Trigonal Ta2VSnSe8 from first principles

This crystal was modelled from W2VSnS8 (P3m1; itself made from SnS2 by substitution) by replacing S by Se, then replacing W by Ta.

Structure relaxed by rev-vdW-DF2 in the program VASP. Also run on that structure: r2SCAN+rVV10 (VASP) and TM (VASP).

Computing times, on virtual CPUs of a shared Intel Xeon server
Method | k-points | One run
rev-vdW-DF2 (VASP) | 10×10×1 | not given
r2SCAN+rVV10 (VASP) | 10×10×1 | not given
TM (VASP) | 10×10×1 | not given
PBEsol+DMFT (w2dynamics) | 12×12×2 | 10 min on 8 CPUs
One run is the wall time to compute the 12-atom cell from scratch, at fixed geometry with those k-points, plus any analysis of its bands, orbitals and charges, which differs between methods. DMFT's k-points and times are for primitive cells, which can have fewer atoms, and one run covers its bands and all the iterations of its loop.

TM is Tao and Mo's meta-GGA, which comes from an expansion of the density matrix. The density of states is a broadened average over interpolated bands, and can be 20% or more from the value at the Fermi level itself. The spins were started parallel, and another order may lie lower.

Trigonal, P3m1 (No. 156), with a = 3.562 Å, c = 24.921 Å
Se 1a (0, 0, 0.3797), 1c (2/3, 1/3, 0.1265), 1b (1/3, 2/3, 0.9902), 1b (1/3, 2/3, 0.2492), 1a (0, 0, 0.8697), 1c (2/3, 1/3, 0.6319), 1b (1/3, 2/3, 0.5013), 1b (1/3, 2/3, 0.7512)
V 1c (2/3, 1/3, 0.8108)
Sn 1a (0, 0, 0.0583)
Ta 1c (2/3, 1/3, 0.3144), 1a (0, 0, 0.5668)

Property | Method and value
Formation energy (eV/atom) | rev-vdW-DF2 gives −0.600
Spin moment per atom (μB) | rev-vdW-DF2 gives 0.09, r2SCAN+rVV10 gives 0.10, TM gives 0.09
Volume per atom (Å³) | rev-vdW-DF2 gives 22.82
Density of states within 0.4 eV of E_F (states/eV per atom) | rev-vdW-DF2 gives 0.52, r2SCAN+rVV10 gives 0.45, TM gives 0.47

It has no band gap in rev-vdW-DF2, and the states at the Fermi level are mainly Ta d and V d. The hybrid HSE06 in the program VASP has no result, as it failed a test of convergence. Dynamical mean-field theory (PBEsol+DMFT in w2dynamics; U = 4.9 eV and J = 0.64 eV on V d; a static U of 3 eV on Se p) describes the paramagnet at 600 K. Such results depend on U and J, and some true Mott insulators stay metals. The paramagnet is a metal whose quasiparticles are damped, so its mass enhancement is rough. It has a mass enhancement of 1.8 and unscreened d moments of up to 1.3 μB.